Relaxed structures: AuAgCu2In2

In AuAgCu2In2, every Cu atom was replaced by Co, Ni, Pd or Sn. Each began in the structure of AuAgCu2In2, and the atoms and the lattice relaxed within its symmetry.

AuAgCu2In2 (P-6m2), unstable to distortion according to a learned potential, relaxed in PBEsol (CP2K):
{"group": "P-6m2", "cell": {"a": 4.625, "c": 5.541}, "sites": [["Ag", "1b", 0, 0, 0.5], ["Au", "1c", "1/3", "2/3", 0], ["Cu", "2i", "2/3", "1/3", 0.2585], ["In", "1a", 0, 0, 0], ["In", "1d", "1/3", "2/3", 0.5]]}

AuAgSn2In2 (P-6m2), unstable to distortion according to a learned potential, relaxed in PBEsol (CP2K):
{"group": "P-6m2", "cell": {"a": 4.956, "c": 6.586}, "sites": [["Ag", "1b", 0, 0, 0.5], ["Au", "1c", "1/3", "2/3", 0], ["In", "1a", 0, 0, 0], ["In", "1d", "1/3", "2/3", 0.5], ["Sn", "2i", "2/3", "1/3", 0.2502]]}

AuAgPd2In2 (P-6m2), held on the lattice of AuAgCu2In2, relaxed in PBE (VASP):
{"group": "P-6m2", "cell": {"a": 4.702, "c": 5.664}, "sites": [["Ag", "1b", 0, 0, 0.5], ["Au", "1c", "1/3", "2/3", 0], ["In", "1a", 0, 0, 0], ["In", "1d", "1/3", "2/3", 0.5], ["Pd", "2i", "2/3", "1/3", 0.2518]]}
